Magnetic moments of Cu3Cr2NiO6 (C2/m)

The starting structure is that of Cu3V2NiO6 (C2/m), with V replaced by Cr.

Method
VASP relaxed the atoms and the lattice in PBE+U, with PBE PAW potentials (O, Cr_pv, Ni_pv, Cu), a 520 eV cutoff, Gaussian smearing of 0.05 eV, U = 3.7 eV on Cr d, U = 6.2 eV on Ni d and 3×3×5 k-points along the computed cell's own vectors. r2SCAN was run once at that geometry, with no U, from the same starting spins. Its potential for Cr has the 3p shell in the core. The spins are collinear and spin–orbit coupling is left out, so no moment has an orbital part. An atom's moment is the part within a sphere round it, so the atoms' moments needn't add up to the cell's. In a test, such moments on V to Ni lay typically 0.2 to 0.4 μB from measured ordered moments. In a test, a search of spin orders like the one below ended with antiparallel spins for three in four known antiferromagnets, and with parallel ones for seven in eight ferromagnets.

Computing times, on virtual CPUs of a shared Intel Xeon server
Method | k-points | Work | Runs | Total CPU time
PBE+U (VASP) | 3×3×5 | 1 cell of 24 atoms, relaxed | 12 | 9.2 h
r2SCAN (VASP) | 3×3×5 | 1 cell of 24 atoms, fixed geometry | 1 | 75 min
A total includes any relaxation, mostly from another method's geometry, and further runs for band edges, spin states, other properties or references, whose cells and meshes can differ.

In a metal, r2SCAN tends to overstate moments. The PBE+U formation energy is against the pure elements, each relaxed by the same method but with no U on Cr or Ni. It includes the fitted corrections of Wang et al. (2021) that the Materials Project uses: −0.687 eV for each O, −1.999 eV for each Cr and −2.541 eV for each Ni. In a test on known compounds, such values lay typically 0.05 eV per atom from measured enthalpies, and over 0.18 in one case of ten. It doesn't show whether the crystal is stable against other compounds.

Structure
The crystal is monoclinic (C2/m). Its 24-atom cell in POSCAR format:
Cu3Cr2NiO6
1.0
5.7828 -4.5631 0.0132
5.7828 4.5631 0.0132
-0.8114 0 5.2046
O Cr Ni Cu
12 4 2 6
Direct
0.4098 0.4098 0.8099
0.9098 0.9098 0.3099
0.5902 0.5902 0.1901
0.0902 0.0902 0.6901
0.0804 0.7391 0.7997
0.5804 0.2391 0.2997
0.2391 0.5804 0.2997
0.7391 0.0804 0.7997
0.4196 0.7609 0.7003
0.9196 0.2609 0.2003
0.2609 0.9196 0.2003
0.7609 0.4196 0.7003
0.6668 0.3332 0
0.1668 0.8332 0.5
0.3332 0.6668 0
0.8332 0.1668 0.5
0 0 0
0.5 0.5 0.5
0.75 0.75 0.25
0.25 0.25 0.75
0.5711 0.9289 0.75
0.0711 0.4289 0.25
0.9289 0.5711 0.75
0.4289 0.0711 0.25

Spin moments in μB, in the same order of atoms:
PBE+U: −0.04 −0.04 −0.04 −0.04 −0.04 −0.04 −0.04 −0.04 −0.04 −0.04 −0.04 −0.04 2.95 2.95 2.95 2.95 1.74 1.74 −0.20 −0.20 −0.20 −0.20 −0.20 −0.20
r2SCAN: 0.00 0.00 0.00 0.00 0.00 0.00 0.00 0.00 0.00 0.00 0.00 0.00 2.85 2.85 2.85 2.85 1.54 1.54 −0.15 −0.15 −0.15 −0.15 −0.15 −0.15

Results
Net spin moment of the 24-atom cell: PBE+U gives 14.00 μB, r2SCAN gives 13.99 μB
Formation energy: PBE+U gives −1.534 eV/atom
Volume: PBE+U gives 11.45 Å³ per atom

In PBE+U the state given has parallel spins, and no gap or one of under 0.1 eV. Its spins started with sizes of 4 μB on Cr, 1 μB on Ni and 1 μB on Cu. The crystal was first relaxed from a start with parallel spins, and two other patterns of signs were then tried at that geometry. The first state is the one given. The nearest other had antiparallel spins that cancel, and lay 31 meV per atom of Cr or Ni above it. An order that wasn't tried may lie lower. The relaxation kept the symmetry of the atoms and their starting spins. Any distortions of under 0.02 Å were then averaged out.